Computed properties of MnNF (Pmn21)

The starting structure is that of MnO2 (Pnma), with O replaced by equal parts of N and F in one ordered arrangement.

Structure relaxed by PBEsol in the program VASP.

Computing times, on virtual CPUs of a shared server
Method | k-points | One run
PBEsol (VASP) | 12×4×7 | 3.4 min on 8 CPUs
One run is the wall time to compute the 12-atom cell from scratch, at fixed geometry with those k-points, plus any analysis of its bands, orbitals and charges, which differs between methods.

The density of states is a broadened average over interpolated bands, and can be 20% or more from the value at the Fermi level itself. The formation energy's elemental references include antiferromagnetic fcc Mn. Bulk MnNF was computed with parallel spins. At its relaxed geometry under PBEsol, one antiparallel start ends within 15 meV per magnetic atom, so the true order is left open. The k-mesh alone can make changes of about 3% in the density of states, so its trend here is hardly resolved.

The crystal is orthorhombic (Pmn21). Its primitive cell in POSCAR format:
MnNF
1.0
0 2.8548 0
0 0 9.6156
4.5969 0 0
N F Mn
4 4 4
Direct
0.5 0.9676 0.7084
0 0.0324 0.2084
0 0.725 0.6884
0.5 0.275 0.1884
0 0.5249 0.295
0.5 0.4751 0.795
0.5 0.791 0.254
0 0.209 0.754
0.5 0.0943 0.0215
0 0.3609 0.0326
0 0.9057 0.5215
0.5 0.6391 0.5326

Method | Formation energy (eV/atom) | Spin moment per atom (μB) | Volume per atom (Å³) | Density of states within 0.4 eV of E_F (states/eV per atom)
PBEsol | −1.015 | 0.65 | 10.52 | 0.54

It has no band gap in PBEsol, and the states at the Fermi level are mainly Mn d. The machine-learned potential SevenNet-l3i5 has no result, as it relaxes the crystal to another structure.